Tetragonal SrSnC from first principles

This crystal was built from SrSnN (P4/nmm) by replacing N by C.

How was it computed?
Our DFT code relaxed the cell in r2SCAN, with our DFT code's soft PAW datasets, plane waves to 500 eV, Gaussian smearing of 0.1 eV. A copy was also relaxed with PBEsol (our DFT code).

Computing times, on virtual CPUs of a shared AMD EPYC server
Method | k-points | One run
r2SCAN (our DFT code) | 10×10×5 | 47 s on 1 CPU
PBEsol (our DFT code) | 10×10×5 | 30 s on 1 CPU
r2SCAN+rVV10 (VASP) | 10×10×5 | not given
TM (VASP) | 10×10×5 | not given
HSE06 (our DFT code) | 8×8×4 | 59 s on 4 CPUs
HSE12s (our DFT code) | 8×8×4 | 54 s on 4 CPUs
One run is the wall time to compute the 6-atom cell from scratch, at fixed geometry with those k-points, plus any analysis of its bands, orbitals and charges, which differs between methods.

The formation energy's elemental references include diamond-cubic C. The plasma energy is the unscreened one, from the bands' slopes on the Fermi surface, which was sampled on a fine grid of its own, and not on the k-mesh. It is not the plasmon's energy, which is shifted by transitions between bands. Among metals that have been measured, Drude fits to optical data mostly come within 10% of such values for simple and noble metals. They are up to about 40% lower for transition metals and their compounds, and lower still for strongly correlated ones. The mean over directions is a root mean square. The resistivity is only the part that phonons cause in a perfect, ordered crystal, by the Boltzmann equation with harmonic phonons and no thermal expansion. In tests, half of 74 compounds measured 1.1 to 2 times r2SCAN's value, or 1.2 to 2.1 times PBEsol's, in part from their defects. A quarter measured more, carbides often several times as much, and a few about a third less than was computed. The mean over directions is the inverse of the mean conductivity, and is near a polycrystal's value.

Where are the atoms?
The crystal is tetragonal (P4/nmm). Its primitive cell in fractional coordinates:
a, b, c = 4.07, 4.07, 8.403 Å; α, β, γ = 90°, 90°, 90°
C 0.5 0 0.8275
C 0 0.5 0.1725
Sr 0.5 0 0.1525
Sr 0 0.5 0.8475
Sn 0.5 0 0.5854
Sn 0 0.5 0.4146

What does the calculation predict?
Method | Formation energy (eV/atom) | Volume per atom (Å³) | Resistivity from phonons at 300 K (mean over directions), in μΩ cm | Drude plasma energy (mean over directions), in eV
r2SCAN | 0.249 | 23.20 | n/a | 2.13
PBEsol | 0.324 | 22.29 | 36.7 | 2.58

It has no band gap in r2SCAN. It has none in HSE06 or HSE12s either.

What is known of its stability?
At 0 K, r2SCAN finds no imaginary vibration in a supercell of 108 atoms. In r2SCAN it is unstable against its elements.